Relaxed structures: Rb2SnF6

Shear strain was applied to Rb2SnF6 between [0001] and [1-100]. The strain is the decrease of the right angle between them, in hundredths of a radian. Only the atoms relaxed in the strained cells.

Rb2SnF6 (P-3), +1.8% shear strain between [0001] and [1-100], relaxed in PBE (VASP):
{"group": "P-1", "cell": {"a": 4.954, "b": 6.186, "c": 6.186, "alpha": 120.0, "beta": 90.89, "gamma": 90.0}, "sites": [["F", "2i", 0.2162, 0.845, 0.6861], ["F", "2i", 0.2266, 0.313, 0.1581], ["F", "2i", 0.2267, 0.8413, 0.1542], ["Rb", "2i", 0.3036, 0.3334, 0.6669], ["Sn", "1a", 0, 0, 0]]}

Rb2SnF6 (P-3), +3.6% shear strain between [0001] and [1-100], relaxed in PBE (VASP):
{"group": "P-1", "cell": {"a": 4.955, "b": 6.186, "c": 6.187, "alpha": 120.0, "beta": 91.79, "gamma": 90.0}, "sites": [["F", "2i", 0.2108, 0.8451, 0.6865], ["F", "2i", 0.2292, 0.3133, 0.1584], ["F", "2i", 0.2295, 0.8419, 0.1549], ["Rb", "2i", 0.3029, 0.3338, 0.6675], ["Sn", "1a", 0, 0, 0]]}

Rb2SnF6 (P-3), +5.4% shear strain between [0001] and [1-100], relaxed in PBE (VASP):
{"group": "P-1", "cell": {"a": 4.956, "b": 6.186, "c": 6.188, "alpha": 119.99, "beta": 92.68, "gamma": 90.0}, "sites": [["F", "2i", 0.2061, 0.8453, 0.6873], ["F", "2i", 0.2316, 0.3137, 0.1592], ["F", "2i", 0.2317, 0.8423, 0.1559], ["Rb", "2i", 0.3017, 0.3342, 0.6685], ["Sn", "1a", 0, 0, 0]]}
